Crystal record: Nb2NiRu (Pmma)

Nb2NiRu was built from TaRu (P4/mmm) by replacing Ta by Nb, then making a 2 + 2 superlattice of Ru and Ni (110) planes.

How was it computed?
r2SCAN: meta-GGA DFT (VASP), gave the structure
PBEsol: plane-wave DFT (VASP), relaxed for itself

Computing times, on virtual CPUs of a shared Intel Xeon server
Method | k-points | One run
r2SCAN (VASP) | 12×10×5 | not given
r2SCAN (GPAW) | 12×10×5 | 6.3 min on 8 CPUs
PBEsol (VASP) | 12×10×5 | not given
One run is the wall time to compute the 8-atom cell from scratch, at fixed geometry with those k-points, plus any analysis of its bands, orbitals and charges, which differs between methods.

A machine-learned potential finds that this structure, once disturbed, distorts and gains at least 28 meV per atom. The properties listed below are for a state with no moment on Ni. The density of states is a broadened average over interpolated bands, and can be 20% or more from the value at the Fermi level itself.

Where are the atoms?
The crystal is orthorhombic (Pmma). Its primitive cell in JSON:
{"lattice_angstrom": [[3.6689, 0.0, 0.0], [0.0, 4.0029, 0.0], [0.0, 0.0, 8.1163]], "species": ["Ni", "Ni", "Ru", "Ru", "Nb", "Nb", "Nb", "Nb"], "fractional": [[0.5, 0.5, 0.007], [0.5, 0.0, 0.243], [0.5, 0.5, 0.4905], [0.5, 0.0, 0.7595], [0.0, 0.0, 0.0066], [0.0, 0.0, 0.4916], [0.0, 0.5, 0.2434], [0.0, 0.5, 0.7584]]}

What does the calculation predict?
Property | Method and value
Formation energy (eV/atom) | r2SCAN gives −0.175, PBEsol gives −0.167
Volume per atom (Å³) | r2SCAN gives 14.90, PBEsol gives 14.59
Density of states within 0.4 eV of E_F (states/eV per atom) | r2SCAN gives 0.94, PBEsol gives 0.96

It has no band gap in r2SCAN, and the states at the Fermi level are mainly Nb d and Ni d. The machine-learned potential SevenNet-l3i5 has no result, as it relaxes the crystal to another structure.